Crystal record: Ta3Mo5 (Amm2)

The starting structure is a calculated one from the Alexandria database (agm003261900).

Method
Our DFT code relaxed the cell in r2SCAN, with our DFT code's soft PAW datasets, plane waves to 500 eV, Gaussian smearing of 0.1 eV. A copy was also relaxed with PBEsol (our DFT code).

Computing times, on virtual CPUs of a shared AMD EPYC server
Method | k-points | One run
r2SCAN (our DFT code) | 11×6×6 | 1.7 min on 1 CPU
PBEsol (our DFT code) | 11×6×6 | 66 s on 1 CPU
TM (VASP) | 11×6×6 | not given
r2SCAN+SOC (our DFT code) | 11×6×6 | 2.8 min on 2 CPUs
HSE06 (our DFT code) | 9×5×5 | 1.8 min on 4 CPUs
One run is the wall time to compute the 8-atom cell from scratch, at fixed geometry with those k-points, plus any analysis of its bands, orbitals and charges, which differs between methods.

The resistivity is only the part that phonons cause in a perfect, ordered crystal, by the Boltzmann equation with harmonic phonons and no thermal expansion. In tests, half of 74 compounds measured 1.1 to 2 times r2SCAN's value, or 1.2 to 2.1 times PBEsol's, in part from their defects. A quarter measured more, carbides often several times as much, and a few about a third less than was computed. Spin-orbit coupling is left out, and can matter with Ta: in tests with Ta, W, Re, Ir and Pt, leaving it out put the resistivity 4 to 36% low. The mean over directions is the inverse of the mean conductivity, and is near a polycrystal's value.

Properties
Property | Method and value
Formation energy (eV/atom) | r2SCAN gives −0.130, PBEsol gives −0.125
Volume per atom (Å³) | r2SCAN gives 16.41, PBEsol gives 16.09
Resistivity from phonons at 300 K (mean over directions), in μΩ cm | r2SCAN gives 5.95, PBEsol gives 5.47
Bulk modulus (GPa) | PBEsol gives 254

It has no band gap in r2SCAN, and the states at the Fermi level are mainly Mo d and Ta d. It has none in HSE06 either.

Stability
At 0 K, r2SCAN finds no imaginary vibration in a supercell of 128 atoms.

Structure
The crystal is orthorhombic (Amm2). Its primitive cell in JSON:
{"lattice_angstrom": [[3.196, 0.0, 0.0], [0.0, 6.3912, 3.2131], [0.0, -6.3912, 3.2131]], "species": ["Mo", "Mo", "Mo", "Mo", "Mo", "Ta", "Ta", "Ta"], "fractional": [[0.0, 0.4852, 0.4852], [0.0, 0.2373, 0.7378], [0.0, 0.7378, 0.2373], [0.5, 0.3706, 0.1176], [0.5, 0.1176, 0.3706], [0.0, 0.0002, 0.0002], [0.5, 0.8628, 0.6095], [0.5, 0.6095, 0.8628]]}